Magnetic moments of Ba3CrO5 (I4/mcm)

The starting structure is Materials Project mp-19197.

Method
VASP relaxed the atoms and the lattice in PBE+U, with PBE PAW potentials (O, Cr_pv, Ba_sv_GW), a 520 eV cutoff, Gaussian smearing of 0.05 eV, U = 3.7 eV on Cr d and 4×4×4 k-points along the computed cell's own vectors. r2SCAN was run once at that geometry, with no U, from the same starting spins. Its potential for Cr has the 3p shell in the core. The spins are collinear and spin–orbit coupling is left out, so no moment has an orbital part. An atom's moment is the part within a sphere round it, so the atoms' moments needn't add up to the cell's. In a test, such moments on V to Ni lay typically 0.2 to 0.4 μB from measured ordered moments. In a test, a search of spin orders like the one below ended with antiparallel spins for three in four known antiferromagnets, and with parallel ones for seven in eight ferromagnets.

Computing times, on virtual CPUs of a shared server
Method | k-points | Work | Runs | Total CPU time
PBE+U (VASP) | 4×4×4 | 1 cell of 18 atoms, relaxed | 4 | 1.7 h
r2SCAN (VASP) | 4×4×4 | 1 cell of 18 atoms, fixed geometry | 1 | 56 min
A total includes any relaxation, mostly from another method's geometry, and further runs for band edges, spin states, other properties or references, whose cells and meshes can differ.

The PBE+U formation energy is against the pure elements, each relaxed by the same method but with no U on Cr. It includes the fitted corrections of Wang et al. (2021) that the Materials Project uses: −0.687 eV for each O and −1.999 eV for each Cr. In a test on known compounds, such values lay typically 0.05 eV per atom from measured enthalpies, and over 0.18 in one case of ten. It doesn't show whether the crystal is stable against other compounds.

Structure
The crystal is tetragonal (I4/mcm). Its 18-atom cell in POSCAR format:
Ba3CrO5
1.0
-3.6768 3.6768 5.9117
3.6768 -3.6768 5.9117
3.6768 3.6768 -5.9117
O Cr Ba
10 2 6
Direct
0 0 0
0.5 0.5 0
0.5203 0.0203 0.227
0.2068 0.7068 0.227
0.4797 0.9797 0.773
0.9797 0.2068 0.5
0.7068 0.4797 0.5
0.0203 0.7932 0.5
0.2932 0.5203 0.5
0.7932 0.2932 0.773
0.25 0.75 0.5
0.75 0.25 0.5
0.75 0.75 0
0.25 0.25 0
0.3182 0.1818 0.5
0.6818 0.8182 0.5
0.1818 0.6818 0.8635
0.8182 0.3182 0.1365

Spin moments in μB, in the same order of atoms:
PBE+U: 0.00 0.00 0.01 −0.01 −0.01 0.01 0.01 −0.01 −0.01 0.01 1.94 −1.94 0.00 0.00 0.00 0.00 0.00 0.00
r2SCAN: 0.00 0.00 −0.02 0.02 0.02 −0.02 −0.02 0.02 0.02 −0.02 1.81 −1.81 0.00 0.00 0.00 0.00 0.00 0.00

Results
Net spin moment of the 18-atom cell: PBE+U gives 0.00 μB, r2SCAN gives 0.00 μB
Formation energy: PBE+U gives −2.798 eV/atom
Volume: PBE+U gives 17.76 Å³ per atom

In PBE+U the state given has antiparallel spins that cancel, and a gap at the computed k-points. Its spins started with sizes of 4 μB on Cr. The crystal was first relaxed from a start with parallel spins, and one other pattern of signs was then tried at that geometry. That lay 1 meV per atom of Cr below the first state, so it was relaxed in its turn and is the one given. The first had parallel spins, with a net moment of 4.00 μB for this cell. So small a difference leaves the true order open. The relaxation kept the symmetry of the atoms and their starting spins. Any distortions of under 0.02 Å were then averaged out.

Experiment
The measured lattice constant a is 7.3033 Å (Liu et al., 1993), while PBE+U gives 7.354 Å. The measured lattice constant c is 11.6704 Å (Liu et al., 1993), while PBE+U gives 11.823 Å.